Relaxed structures: Al4AsN3

In Al4AsN3, every As atom was replaced by P or Sb. Each began in the structure of Al4AsN3, and the atoms and the lattice relaxed within its symmetry.

Al4AsN3 (Cm), relaxed in r2SCAN+D4 (VASP):
{"group": "Cm", "cell": {"a": 12.126, "b": 3.319, "c": 5.735, "beta": 116.78}, "sites": [["Al", "2a", 0.0002, 0.5, 0.797], ["Al", "2a", 0.0261, 0, 0.3946], ["Al", "2a", 0.2245, 0, 0.9001], ["Al", "2a", 0.2538, 0.5, 0.415], ["As", "2a", 0.4347, 0, 0.1096], ["N", "2a", 0.1766, 0.5, 0.0037], ["N", "2a", 0.2009, 0, 0.5333], ["N", "2a", 0.4432, 0.5, 0.6068]]}

Al4AsN3 (Cm), relaxed in optB88-vdW (SIESTA):
{"group": "Cm", "cell": {"a": 12.365, "b": 3.356, "c": 5.84, "beta": 116.87}, "sites": [["Al", "2a", 0.2466, 0, 0.5844], ["Al", "2a", 0.2746, 0.5, 0.0992], ["Al", "2a", 0.4741, 0.5, 0.605], ["Al", "2a", 0.4993, 0, 0.2023], ["As", "2a", 0.0651, 0.5, 0.8921], ["N", "2a", 0.057, 0, 0.3945], ["N", "2a", 0.2997, 0.5, 0.4663], ["N", "2a", 0.3235, 0, 0.9963]]}

Al4PN3 (Cm), relaxed in r2SCAN+D4 (VASP):
{"group": "Cm", "cell": {"a": 12.026, "b": 3.281, "c": 5.682, "beta": 117.27}, "sites": [["Al", "2a", 0.0002, 0.5, 0.8019], ["Al", "2a", 0.0225, 0, 0.387], ["Al", "2a", 0.2283, 0, 0.9024], ["Al", "2a", 0.2526, 0.5, 0.4138], ["N", "2a", 0.1788, 0.5, 0.0084], ["N", "2a", 0.1994, 0, 0.5324], ["N", "2a", 0.4421, 0.5, 0.6052], ["P", "2a", 0.4362, 0, 0.109]]}

Al4PN3 (Cm), relaxed in optB88-vdW (SIESTA):
{"group": "Cm", "cell": {"a": 12.23, "b": 3.326, "c": 5.769, "beta": 117.26}, "sites": [["Al", "2a", 0.0004, 0.5, 0.8029], ["Al", "2a", 0.022, 0, 0.386], ["Al", "2a", 0.2291, 0, 0.9031], ["Al", "2a", 0.2525, 0.5, 0.4142], ["N", "2a", 0.1787, 0.5, 0.0081], ["N", "2a", 0.1991, 0, 0.5323], ["N", "2a", 0.442, 0.5, 0.6049], ["P", "2a", 0.4362, 0, 0.1086]]}

Al4SbN3 (Cm), unstable to distortion according to a learned potential, relaxed in r2SCAN (VASP):
{"group": "Cm", "cell": {"a": 11.631, "b": 3.21, "c": 6.469, "beta": 100.39}, "sites": [["Al", "2a", 0.0096, 0.5, 0.2048], ["Al", "2a", 0.2046, 0, 0.5221], ["Al", "2a", 0.2941, 0.5, 0.1659], ["Al", "2a", 0.4483, 0.5, 0.5676], ["N", "2a", 0.0506, 0, 0.3605], ["N", "2a", 0.2844, 0.5, 0.4656], ["N", "2a", 0.353, 0, 0.1157], ["Sb", "2a", 0.0954, 0.5, 0.8378]]}

Al4SbN3 (Cm), unstable to distortion according to a learned potential, relaxed in PBEsol (VASP):
{"group": "Cm", "cell": {"a": 11.655, "b": 3.209, "c": 6.445, "beta": 100.32}, "sites": [["Al", "2a", 0.0099, 0.5, 0.2045], ["Al", "2a", 0.2045, 0, 0.5248], ["Al", "2a", 0.2937, 0.5, 0.1661], ["Al", "2a", 0.4477, 0.5, 0.5682], ["N", "2a", 0.0507, 0, 0.361], ["N", "2a", 0.2841, 0.5, 0.4665], ["N", "2a", 0.3529, 0, 0.1119], ["Sb", "2a", 0.0966, 0.5, 0.8372]]}

Al4SbN3 (Cm), unstable to distortion according to a learned potential, relaxed in r2SCAN+D4 (VASP):
{"group": "Cm", "cell": {"a": 11.584, "b": 3.202, "c": 6.428, "beta": 100.34}, "sites": [["Al", "2a", 0.0095, 0.5, 0.2045], ["Al", "2a", 0.2047, 0, 0.5243], ["Al", "2a", 0.2942, 0.5, 0.1656], ["Al", "2a", 0.4483, 0.5, 0.5691], ["N", "2a", 0.0505, 0, 0.3605], ["N", "2a", 0.2844, 0.5, 0.4655], ["N", "2a", 0.3526, 0, 0.1125], ["Sb", "2a", 0.0958, 0.5, 0.8381]]}

Al4SbN3 (Cm), unstable to distortion according to a learned potential, relaxed in optB88-vdW (SIESTA):
{"group": "Cm", "cell": {"a": 11.812, "b": 3.245, "c": 6.498, "beta": 100.05}, "sites": [["Al", "2a", 0.0099, 0.5, 0.2048], ["Al", "2a", 0.2041, 0, 0.5235], ["Al", "2a", 0.2947, 0.5, 0.1625], ["Al", "2a", 0.4469, 0.5, 0.5728], ["N", "2a", 0.05, 0, 0.3628], ["N", "2a", 0.2835, 0.5, 0.4645], ["N", "2a", 0.354, 0, 0.1091], ["Sb", "2a", 0.0968, 0.5, 0.84]]}

Al4SbN3 (Cm), held on the lattice of Al4AsN3, relaxed in r2SCAN (VASP):
{"group": "Cm", "cell": {"a": 12.166, "b": 3.327, "c": 5.754, "beta": 116.81}, "sites": [["Al", "2a", 0.0017, 0.5, 0.234], ["Al", "2a", 0.2446, 0, 0.5795], ["Al", "2a", 0.2873, 0.5, 0.0944], ["Al", "2a", 0.4593, 0.5, 0.5756], ["N", "2a", 0.0594, 0, 0.4023], ["N", "2a", 0.2908, 0.5, 0.4577], ["N", "2a", 0.329, 0, 0.9962], ["Sb", "2a", 0.0677, 0.5, 0.9003]]}

Al4SbN3 (Cm), held on the lattice of Al4AsN3, relaxed in PBEsol (VASP):
{"group": "Cm", "cell": {"a": 12.222, "b": 3.315, "c": 5.771, "beta": 116.78}, "sites": [["Al", "2a", 0.0429, 0, 0.4276], ["Al", "2a", 0.2118, 0, 0.9081], ["Al", "2a", 0.2554, 0.5, 0.4202], ["Al", "2a", 0.4981, 0, 0.7615], ["N", "2a", 0.1704, 0.5, 0.0092], ["N", "2a", 0.2109, 0, 0.5459], ["N", "2a", 0.4389, 0.5, 0.5922], ["Sb", "2a", 0.4316, 0, 0.0955]]}

Al4SbN3 (Cm), held on the lattice of Al4AsN3, relaxed in r2SCAN+D4 (VASP):
{"group": "Cm", "cell": {"a": 12.127, "b": 3.318, "c": 5.735, "beta": 116.78}, "sites": [["Al", "2a", 0.0019, 0.5, 0.2347], ["Al", "2a", 0.2446, 0, 0.5802], ["Al", "2a", 0.2874, 0.5, 0.0945], ["Al", "2a", 0.4591, 0.5, 0.575], ["N", "2a", 0.0597, 0, 0.4025], ["N", "2a", 0.2905, 0.5, 0.4574], ["N", "2a", 0.329, 0, 0.9954], ["Sb", "2a", 0.0678, 0.5, 0.9003]]}

Al4SbN3 (Cm), held on the lattice of Al4AsN3, relaxed in optB88-vdW (SIESTA):
{"group": "Cm", "cell": {"a": 12.367, "b": 3.355, "c": 5.841, "beta": 116.87}, "sites": [["Al", "2a", 0.0409, 0, 0.4241], ["Al", "2a", 0.2135, 0, 0.9075], ["Al", "2a", 0.2554, 0.5, 0.4203], ["Al", "2a", 0.4982, 0, 0.7671], ["N", "2a", 0.1705, 0.5, 0.005], ["N", "2a", 0.2091, 0, 0.5429], ["N", "2a", 0.4403, 0.5, 0.5949], ["Sb", "2a", 0.432, 0, 0.0982]]}
